Computed properties of HgBeS2 (P4/mmm)

This crystal was built from HgZnS2 (P4/mmm; itself made from MgCdS2 by substitution) by replacing Zn by Be.

PBEsol: plane-wave DFT (VASP), gave the structure
PET-OMAD-S: machine-learned potential, relaxed for itself

Computing times, on virtual CPUs of a shared server
Method | k-points | One run
PBEsol (VASP) | 11×11×8 | 95 s on 1 CPU
PET-OMAD-S | n/a | under 1 s on 1 CPU
One run is the wall time to compute the 4-atom cell from scratch, at fixed geometry with those k-points, plus any analysis of its bands, orbitals and charges, which differs between methods.

A machine-learned potential finds that this structure, once disturbed, distorts and gains at least 486 meV per atom. The density of states is a broadened average over interpolated bands, and can be 20% or more from the value at the Fermi level itself. The formation energy's elemental references include the S8 molecule. The Fermi velocity is from interpolated bands, which at times puts it 10 to 20% too low.

The crystal is tetragonal (P4/mmm). Its primitive cell in fractional coordinates:
a, b, c = 3.658, 3.658, 5.14 Å; α, β, γ = 90°, 90°, 90°
S 0 0 0.5
S 0.5 0.5 0
Be 0.5 0.5 0.5
Hg 0 0 0

Property | PBEsol | PET-OMAD-S
Formation energy (eV/atom) | −0.033 | −0.067
Volume per atom (Å³) | 17.20 | 16.89
Bulk modulus (GPa) | n/a | 92
Density of states at E_F (states/eV per atom) | 0.25 | n/a
Mean Fermi velocity (10⁵ m/s) | 6.8 | n/a

It has no band gap in PBEsol, and the states at the Fermi level are mainly S p and Hg d.

At 0 K, PET-OMAD-S finds it unstable, with imaginary vibration at the zone centre (down to 341i cm⁻¹).